Triclinic Ba4SrPbCa2Se6S2 from first principles

This crystal was derived from Ba2SrCaSe4 (P2/m) by replacing 25% of the Se by S in an ordered pattern, then rearranging the S and Se atoms into a pattern of space group P1, then replacing 50% of the Sr by Pb in an ordered pattern.

Method
Structure relaxed by HSE06 in our DFT code. Relaxed separately: r2SCAN (our DFT code).

Computing times, on virtual CPUs of a shared AMD EPYC server
Method | k-points | One run
HSE06 (our DFT code) | 4×5×4 | 3.2 min on 8 CPUs
HSE06 (VASP) | 2×2×2 | not given
r2SCAN (our DFT code) | 4×5×4 | 6.2 min on 2 CPUs
r2SCAN+rVV10 (VASP) | 4×5×4 | not given
MS1 (VASP) | 4×5×4 | not given
SCAN0 (VASP) | 2×3×2 | not given
One run is the wall time to compute the 16-atom cell from scratch, at fixed geometry with those k-points, plus any analysis of its bands, orbitals and charges, which differs between methods. Semilocal runs correct the energies, forces and stresses of HSE06 (VASP) for a coarse k-mesh, and a single run's time leaves them out.

Spin-orbit coupling is left out of the properties listed below, though the crystal holds Pb. The formation energy's elemental references include the S8 molecule.

Structure
The crystal is triclinic (P1). Its primitive cell in extended XYZ format, in Å:
16
Lattice="-0.0033 8.9181 -0.0034 7.7354 -4.462 0.0023 -5.158 0.0047 -7.2793" pbc="T T T"
Ca 5.045 4.505 -3.617
Ca 5.095 -0.05 -3.647
S 2.599 4.431 -1.909
S 3.902 -2.228 -5.301
Se 2.582 -0.001 -1.936
Se -0.07 -0.014 -5.304
Se -0.089 4.463 -5.307
Se 3.872 2.235 -5.279
Se -1.371 2.231 -1.959
Se -1.347 6.692 -1.959
Pb 1.242 6.696 -3.619
Sr 1.275 2.272 -3.593
Ba 2.554 4.494 -7.225
Ba 2.59 -0.024 -7.254
Ba -1.351 2.246 -7.259
Ba 3.807 6.655 -0.016

Properties
Property | Method and value
Band gap (eV) | HSE06 gives 2.68, r2SCAN gives 2.29
Formation energy (eV/atom) | HSE06 gives −2.033, r2SCAN gives −2.139
Volume per atom (Å³) | HSE06 gives 31.38, r2SCAN gives 31.47

In HSE06 the gap is indirect; the valence edge is mainly Se p and Pb s; the conduction edge is mainly Ba d and Ca d. SCAN0 typically makes a semiconductor's gap 0.7 eV too wide. The hybrid SCAN0 in the program VASP disagrees on the band gap, giving 3.60 eV.

Stability
At 0 K, the machine-learned potential PET-MAD-S 1.6 finds no imaginary vibration at the zone centre.